Hexagonal Li5Ni from first principles

Li5Ni was modelled from Mg5Pd (P-62m) by replacing Mg by Li, then replacing Pd by Ni.

Method
Structure relaxed by r2SCAN in our DFT code. Relaxed separately: the hybrid HSE06 (our DFT code), PBEsol (our DFT code) and the hybrid HISS+SOC (our DFT code).

Computing times, on virtual CPUs of a shared AMD EPYC server
Method | k-points | One run
r2SCAN (our DFT code) | 9×9×8 | 30 s on 1 CPU
PBEsol (our DFT code) | 9×9×8 | 14 s on 1 CPU
TPSS (VASP) | 9×9×8 | not given
HSE06 (our DFT code) | 7×7×7 | 44 s on 2 CPUs
HISS+SOC (our DFT code) | 7×7×7 | 2 min on 8 CPUs
PBEsol+DMFT (w2dynamics) | 12×12×12 | not given
One run is the wall time to compute the 6-atom cell from scratch, at fixed geometry with those k-points, plus any analysis of its bands, orbitals and charges, which differs between methods. DMFT's k-points and times are for primitive cells, which can have fewer atoms, and one run covers its bands and all the iterations of its loop.

The properties listed below are for a state with no moment on Ni. HSE06 tends to make a metal's bands too wide and its moments too large, so a GGA is often nearer to measurement. HISS+SOC tends to make a metal's bands too wide and its moments too large, so a GGA is often nearer to measurement. HISS is a doubly range-separated hybrid on PBE, with exact exchange only at middle range. The density of states is a broadened average over interpolated bands, and can be 20% or more from the value at the Fermi level itself.

Structure
Hexagonal, P-62m (No. 189), with a = 4.881 Å, c = 4.505 Å
Li 2c (1/3, 2/3, 0), 3g (0, 0.3063, 1/2)
Ni 1a (0, 0, 0)

Properties
Property | Method and value
Formation energy (eV/atom) | r2SCAN gives 0.126, HSE06 gives 0.091, PBEsol gives 0.104
Volume per atom (Å³) | r2SCAN gives 15.49, HSE06 gives 15.56, PBEsol gives 15.08, HISS+SOC gives 15.86
Bulk modulus (GPa) | HSE06 gives 24, PBEsol gives 26
Density of states at E_F (states/eV per atom) | r2SCAN gives 0.36, HSE06 gives 0.31, PBEsol gives 0.39, HISS+SOC gives 0.30
Shear modulus (GPa) | PBEsol gives 9
Debye temperature from elasticity (K) | PBEsol gives 310
Highest phonon at Γ (cm⁻¹) | r2SCAN gives 435, HSE06 gives 428, PBEsol gives 436, HISS+SOC gives 428

It has no band gap in r2SCAN, and the states at the Fermi level are mainly Li s and Ni d. It has none in HSE06 or HISS+SOC either. Dynamical mean-field theory (PBEsol+DMFT in w2dynamics; U = 8.5 eV and J = 0.93 eV on Ni d) describes the paramagnet at 600 K. Such results depend on U and J. The paramagnet is a Fermi liquid. It has a mass enhancement of 1.2 and no large unscreened d moment.

Stability
At 0 K, r2SCAN finds no imaginary vibration at the zone centre. In r2SCAN it is unstable against its elements.